Relaxed structures: Ge7Si

One point defect at a time was put into strained Ge7Si: Si vacancy; Ge vacancy (site 1 of 5); Ge vacancy (site 4 of 5). The perfect cell has 32 atoms. Its lattice was held, and the atoms relaxed.

Ge7Si (Pmm2), under +3% of biaxial strain in the (100) plane ({110} on the underlying cubic axes), relaxed in PBEsol (GPAW):
{"group": "Pmm2", "cell": {"a": 3.944, "b": 8.237, "c": 5.813}, "sites": [["Ge", "1b", 0, 0.5, 0.0024], ["Ge", "1c", 0.5, 0, 0.7556], ["Ge", "1d", 0.5, 0.5, 0.7448], ["Ge", "2g", 0, 0.2458, 0.2446], ["Ge", "2h", 0.5, 0.2478, 0.5027], ["Si", "1a", 0, 0, 0.0027]]}

Ge7Si (Pmm2), under +3% of biaxial strain in the (100) plane ({110} on the underlying cubic axes), relaxed in PBE+rVV10L (VASP):
{"group": "Pmm2", "cell": {"a": 4.013, "b": 8.237, "c": 5.813}, "sites": [["Ge", "1b", 0, 0.5, 0.0014], ["Ge", "1c", 0.5, 0, 0.7582], ["Ge", "1d", 0.5, 0.5, 0.7451], ["Ge", "2g", 0, 0.2451, 0.245], ["Ge", "2h", 0.5, 0.2472, 0.5018], ["Si", "1a", 0, 0, 0.0019]]}

A neutral Si vacancy in Ge7Si (Pmm2), under +3% of biaxial strain in the (100) plane ({110} on the underlying cubic axes), 32-atom cell, relaxed in PBEsol (GPAW):
{"group": "Fmm2", "cell": {"a": 15.776, "b": 16.474, "c": 11.626}, "sites": [["Ge", "8b", 0.25, 0.25, 0.4985], ["Ge", "8c", 0, 0.1165, 0.8876], ["Ge", "8c", 0, 0.1227, 0.3771], ["Ge", "8c", 0, 0.2491, 0.9962], ["Ge", "8d", 0.1169, 0, 0.1169], ["Ge", "8d", 0.1262, 0, 0.6239], ["Ge", "16e", 0.1223, 0.1236, 0.7508], ["Ge", "16e", 0.1238, 0.2499, 0.1276], ["Ge", "16e", 0.1241, 0.1231, 0.2465], ["Ge", "16e", 0.2492, 0.1223, 0.8766], ["Si", "4a", 0, 0, 0.4985], ["Si", "8d", 0.2469, 0, 0.9982]]}

A neutral Ge vacancy (site 1 of 5) in Ge7Si (Pmm2), under +3% of biaxial strain in the (100) plane ({110} on the underlying cubic axes), 32-atom cell, relaxed in PBEsol (GPAW):
31
Lattice="0 -5.8129 -7.8882 0 -5.8129 7.8882 -8.2372 -5.8129 0" pbc="T T T"
Ge -8.189 -10.224 -5.937
Ge -4.139 -10.149 -5.936
Si -8.208 -11.653 -3.931
Ge -4.135 -11.622 -3.906
Ge -2.024 -7.215 -3.939
Ge -6.197 -13.079 -3.743
Ge -6.155 -8.727 -2.051
Ge -8.221 -10.169 -2.003
Ge -1.995 -8.759 -1.984
Ge -2.074 -2.909 -1.958
Ge -4.092 -10.156 -1.913
Ge -6.185 -14.511 -1.565
Ge -2.103 -13.01 0
Ge -4.328 -11.753 0
Ge -1.975 -7.268 0
Ge -6.211 -7.242 0
Ge -4.079 -5.856 0
Si -0.105 -5.7 0
Si -0.029 -0.049 0
Ge -6.185 -14.511 1.565
Ge -4.092 -10.156 1.913
Ge -8.221 -10.169 2.003
Ge -1.995 -8.759 1.984
Ge -2.074 -2.909 1.958
Ge -6.155 -8.727 2.051
Ge -6.197 -13.079 3.743
Si -8.208 -11.653 3.931
Ge -4.135 -11.622 3.906
Ge -2.024 -7.215 3.939
Ge -8.189 -10.224 5.937
Ge -4.139 -10.149 5.936

A neutral Ge vacancy (site 4 of 5) in Ge7Si (Pmm2), under +3% of biaxial strain in the (100) plane ({110} on the underlying cubic axes), 32-atom cell, relaxed in PBEsol (GPAW):
{"group": "Fmm2", "cell": {"a": 15.776, "b": 16.474, "c": 11.626}, "sites": [["Ge", "4a", 0, 0, 0.7467], ["Ge", "8b", 0.25, 0.25, 0.2545], ["Ge", "8c", 0, 0.1058, 0.3725], ["Ge", "8c", 0, 0.1291, 0.8687], ["Ge", "8c", 0, 0.2394, 0.2548], ["Ge", "8d", 0.2332, 0, 0.2446], ["Ge", "16e", 0.123, 0.1227, 0.5061], ["Ge", "16e", 0.1233, 0.1213, 0], ["Ge", "16e", 0.1242, 0.2472, 0.1239], ["Ge", "16e", 0.2469, 0.1223, 0.3747], ["Si", "8d", 0.0961, 0, 0.1213], ["Si", "8d", 0.1322, 0, 0.6271]]}

A neutral Ge vacancy (site 4 of 5) in Ge7Si (Pmm2), under +3% of biaxial strain in the (100) plane ({110} on the underlying cubic axes), 32-atom cell, relaxed in PBE+rVV10L (VASP):
{"group": "Fmm2", "cell": {"a": 16.053, "b": 16.474, "c": 11.626}, "sites": [["Ge", "4a", 0, 0, 0.7461], ["Ge", "8b", 0.25, 0.25, 0.2529], ["Ge", "8c", 0, 0.1017, 0.3716], ["Ge", "8c", 0, 0.129, 0.8708], ["Ge", "8c", 0, 0.2381, 0.2553], ["Ge", "8d", 0.2382, 0, 0.2437], ["Ge", "16e", 0.1228, 0.1219, 0.5051], ["Ge", "16e", 0.1237, 0.2475, 0.1242], ["Ge", "16e", 0.1243, 0.1212, 0.0004], ["Ge", "16e", 0.2469, 0.1225, 0.3746], ["Si", "8d", 0.1064, 0, 0.1231], ["Si", "8d", 0.13, 0, 0.6274]]}
